Relaxed structures: TiSnSe4

Sheets with different numbers of (100) layers were taken from layered TiSnSe4, stacked as in the bulk. Indices refer to the conventional cell of the ordered crystal (C2/m). On the hexagonal axes of the simpler crystal in which Ti and Sn aren't told apart, (100) is of the type {0001}. Each sheet stands free in vacuum, and its atoms and in-plane lattice relaxed.

A sheet of TiSnSe4 (C2/m), 1 layer, relaxed in PBE+D3(BJ) (GPAW):
6
Lattice="6.5532 0 0 0 3.5888 0 0 0 16.1269" pbc="T T F"
Se 2.023 0 6.472
Se 5.541 1.794 6.511
Ti 0 0 8.063
Sn 3.277 1.794 8.063
Se 1.012 1.794 9.616
Se 4.53 0 9.655

A sheet of TiSnSe4 (C2/m), 2 layers, relaxed in PBE+D3(BJ) (GPAW):
12
Lattice="6.5629 0 0 0 3.5872 0 0 0 21.94" pbc="T T F"
Se 1.985 0 6.372
Se 5.609 1.794 6.438
Sn 3.324 1.794 7.875
Ti 0.018 0 8.081
Se 4.497 0 9.54
Se 1.068 1.794 9.537
Se 2.244 0 12.402
Se 5.378 1.794 12.4
Ti 3.294 1.794 13.859
Sn 6.551 0 14.065
Se 4.266 0 15.502
Se 1.328 1.794 15.568
